Relaxed structures: Ga2AlBN4

In Ga2AlBN4, every Al atom was replaced by Sc, Y or In. Each began in the structure of Ga2AlBN4, and the atoms and the lattice relaxed within its symmetry.

Ga2AlBN4 (Pm), unstable to distortion according to a learned potential, relaxed in PBEsol (VASP):
{"group": "Pm", "cell": {"a": 4.881, "b": 3.014, "c": 5.258, "beta": 90.53}, "sites": [["Al", "1b", 0.9927, 0.5, 0.8233], ["B", "1a", 0.51, 0, 0.655], ["Ga", "1a", 0.0046, 0, 0.3491], ["Ga", "1b", 0.5026, 0.5, 0.1641], ["N", "1a", 0.3977, 0, 0.3766], ["N", "1a", 0.8296, 0, 0.6744], ["N", "1b", 0.3874, 0.5, 0.7981], ["N", "1b", 0.8954, 0.5, 0.1594]]}

Ga2ScBN4 (Pm), unstable to distortion according to a learned potential, relaxed in PBEsol (VASP):
{"group": "Pm", "cell": {"a": 5.028, "b": 3.132, "c": 5.385, "beta": 90.36}, "sites": [["B", "1a", 0.5157, 0, 0.6479], ["Ga", "1a", 0.0046, 0, 0.3457], ["Ga", "1b", 0.5032, 0.5, 0.1727], ["N", "1a", 0.3905, 0, 0.3778], ["N", "1a", 0.8138, 0, 0.6515], ["N", "1b", 0.4132, 0.5, 0.8052], ["N", "1b", 0.888, 0.5, 0.1805], ["Sc", "1b", 0.9911, 0.5, 0.8188]]}

Ga2YBN4 (Pm), unstable to distortion according to a learned potential, relaxed in PBEsol (VASP):
{"group": "Pm", "cell": {"a": 5.101, "b": 3.243, "c": 5.517, "beta": 90.32}, "sites": [["B", "1a", 0.519, 0, 0.3566], ["Ga", "1a", 0.0003, 0, 0.662], ["Ga", "1b", 0.5033, 0.5, 0.818], ["N", "1a", 0.3827, 0, 0.6158], ["N", "1a", 0.8045, 0, 0.3687], ["N", "1b", 0.435, 0.5, 0.1819], ["N", "1b", 0.8846, 0.5, 0.808], ["Y", "1b", 0.9906, 0.5, 0.189]]}

Ga2InBN4 (Pm), unstable to distortion according to a learned potential, relaxed in PBEsol (VASP):
{"group": "Pm", "cell": {"a": 5.121, "b": 3.116, "c": 5.422, "beta": 90.41}, "sites": [["B", "1a", 0.5149, 0, 0.6469], ["Ga", "1a", 0.0017, 0, 0.3461], ["Ga", "1b", 0.505, 0.5, 0.1757], ["In", "1b", 0.0052, 0.5, 0.8212], ["N", "1a", 0.3845, 0, 0.3783], ["N", "1a", 0.8086, 0, 0.6443], ["N", "1b", 0.4195, 0.5, 0.8033], ["N", "1b", 0.8806, 0.5, 0.1842]]}

Ga2ScBN4 (Pm), held on the lattice of Ga2AlBN4, relaxed in PBEsol (VASP):
{"group": "Pm", "cell": {"a": 4.881, "b": 3.014, "c": 5.258, "beta": 90.53}, "sites": [["B", "1a", 0.5118, 0, 0.6532], ["Ga", "1a", 0.0047, 0, 0.3462], ["Ga", "1b", 0.5005, 0.5, 0.1715], ["N", "1a", 0.3895, 0, 0.3786], ["N", "1a", 0.8139, 0, 0.6502], ["N", "1b", 0.4177, 0.5, 0.8043], ["N", "1b", 0.8861, 0.5, 0.1773], ["Sc", "1b", 0.9959, 0.5, 0.8187]]}
